Relaxed structures: HfSiO4

Biaxial strain was applied to HfSiO4 in the (001) plane. Positive strain is tensile. The atoms and the rest of the lattice relaxed, so that the only stress is the imposed one.

HfSiO4 (I41/amd), relaxed in optB88-vdW (VASP):
{"group": "I4_1/amd", "origin": 2, "cell": {"a": 6.591, "c": 6.012}, "sites": [["Hf", "4b", 0, 0.25, 0.375], ["O", "16h", 0, 0.0648, 0.6939], ["Si", "4a", 0, 0.25, 0.875]]}

HfSiO4 (I41/amd), -3% biaxial strain in the (001) plane, relaxed in r2SCAN (our DFT code):
{"group": "I4_1/amd", "origin": 2, "cell": {"a": 6.384, "c": 6.1}, "sites": [["Hf", "4b", 0, 0.25, 0.375], ["O", "16h", 0, 0.0635, 0.6969], ["Si", "4a", 0, 0.25, 0.875]]}

HfSiO4 (I41/amd), -3% biaxial strain in the (001) plane, relaxed in PBEsol (our DFT code):
{"group": "I4_1/amd", "origin": 2, "cell": {"a": 6.385, "c": 6.095}, "sites": [["Hf", "4b", 0, 0.25, 0.375], ["O", "16h", 0, 0.0635, 0.695], ["Si", "4a", 0, 0.25, 0.875]]}

HfSiO4 (I41/amd), -3% biaxial strain in the (001) plane, relaxed in OFR2 (VASP):
{"group": "I4_1/amd", "origin": 2, "cell": {"a": 6.361, "c": 6.093}, "sites": [["Hf", "4b", 0, 0.25, 0.375], ["O", "16h", 0, 0.063, 0.6942], ["Si", "4a", 0, 0.25, 0.875]]}

HfSiO4 (I41/amd), -1.5% biaxial strain in the (001) plane, relaxed in r2SCAN (our DFT code):
{"group": "I4_1/amd", "origin": 2, "cell": {"a": 6.483, "c": 6.031}, "sites": [["Hf", "4b", 0, 0.25, 0.375], ["O", "16h", 0, 0.0643, 0.6958], ["Si", "4a", 0, 0.25, 0.875]]}

HfSiO4 (I41/amd), -1.5% biaxial strain in the (001) plane, relaxed in PBEsol (our DFT code):
{"group": "I4_1/amd", "origin": 2, "cell": {"a": 6.483, "c": 6.026}, "sites": [["Hf", "4b", 0, 0.25, 0.375], ["O", "16h", 0, 0.0643, 0.694], ["Si", "4a", 0, 0.25, 0.875]]}

HfSiO4 (I41/amd), -1.5% biaxial strain in the (001) plane, relaxed in OFR2 (VASP):
{"group": "I4_1/amd", "origin": 2, "cell": {"a": 6.46, "c": 6.023}, "sites": [["Hf", "4b", 0, 0.25, 0.375], ["O", "16h", 0, 0.0637, 0.6933], ["Si", "4a", 0, 0.25, 0.875]]}

HfSiO4 (I41/amd), +1.5% biaxial strain in the (001) plane, relaxed in r2SCAN (our DFT code):
{"group": "I4_1/amd", "origin": 2, "cell": {"a": 6.681, "c": 5.919}, "sites": [["Hf", "4b", 0, 0.25, 0.375], ["O", "16h", 0, 0.0667, 0.6939], ["Si", "4a", 0, 0.25, 0.875]]}

HfSiO4 (I41/amd), +1.5% biaxial strain in the (001) plane, relaxed in PBEsol (our DFT code):
{"group": "I4_1/amd", "origin": 2, "cell": {"a": 6.681, "c": 5.914}, "sites": [["Hf", "4b", 0, 0.25, 0.375], ["O", "16h", 0, 0.0664, 0.6922], ["Si", "4a", 0, 0.25, 0.875]]}

HfSiO4 (I41/amd), +1.5% biaxial strain in the (001) plane, relaxed in OFR2 (VASP):
{"group": "I4_1/amd", "origin": 2, "cell": {"a": 6.656, "c": 5.909}, "sites": [["Hf", "4b", 0, 0.25, 0.375], ["O", "16h", 0, 0.0657, 0.6914], ["Si", "4a", 0, 0.25, 0.875]]}

HfSiO4 (I41/amd), +3% biaxial strain in the (001) plane, relaxed in r2SCAN (our DFT code):
{"group": "I4_1/amd", "origin": 2, "cell": {"a": 6.779, "c": 5.873}, "sites": [["Hf", "4b", 0, 0.25, 0.375], ["O", "16h", 0, 0.0683, 0.6929], ["Si", "4a", 0, 0.25, 0.875]]}

HfSiO4 (I41/amd), +3% biaxial strain in the (001) plane, relaxed in PBEsol (our DFT code):
{"group": "I4_1/amd", "origin": 2, "cell": {"a": 6.78, "c": 5.868}, "sites": [["Hf", "4b", 0, 0.25, 0.375], ["O", "16h", 0, 0.0679, 0.6912], ["Si", "4a", 0, 0.25, 0.875]]}

HfSiO4 (I41/amd), +3% biaxial strain in the (001) plane, relaxed in optB88-vdW (VASP):
{"group": "I4_1/amd", "origin": 2, "cell": {"a": 6.788, "c": 5.913}, "sites": [["Hf", "4b", 0, 0.25, 0.375], ["O", "16h", 0, 0.0675, 0.6919], ["Si", "4a", 0, 0.25, 0.875]]}

HfSiO4 (I41/amd), +3% biaxial strain in the (001) plane, relaxed in OFR2 (VASP):
{"group": "I4_1/amd", "origin": 2, "cell": {"a": 6.755, "c": 5.863}, "sites": [["Hf", "4b", 0, 0.25, 0.375], ["O", "16h", 0, 0.0672, 0.6905], ["Si", "4a", 0, 0.25, 0.875]]}

HfSiO4 (I41/amd), +3% biaxial strain in the (001) plane, other dimensions held, relaxed in r2SCAN (our DFT code):
{"group": "I4_1/amd", "origin": 2, "cell": {"a": 6.779, "c": 5.972}, "sites": [["Hf", "4b", 0, 0.25, 0.375], ["O", "16h", 0, 0.0686, 0.693], ["Si", "4a", 0, 0.25, 0.875]]}

HfSiO4 (I41/amd), +3% biaxial strain in the (001) plane, other dimensions held, relaxed in PBEsol (our DFT code):
{"group": "I4_1/amd", "origin": 2, "cell": {"a": 6.78, "c": 5.966}, "sites": [["Hf", "4b", 0, 0.25, 0.375], ["O", "16h", 0, 0.0684, 0.6913], ["Si", "4a", 0, 0.25, 0.875]]}

HfSiO4 (I41/amd), +3% biaxial strain in the (001) plane, other dimensions held, relaxed in OFR2 (VASP):
{"group": "I4_1/amd", "origin": 2, "cell": {"a": 6.755, "c": 5.962}, "sites": [["Hf", "4b", 0, 0.25, 0.375], ["O", "16h", 0, 0.0676, 0.6905], ["Si", "4a", 0, 0.25, 0.875]]}
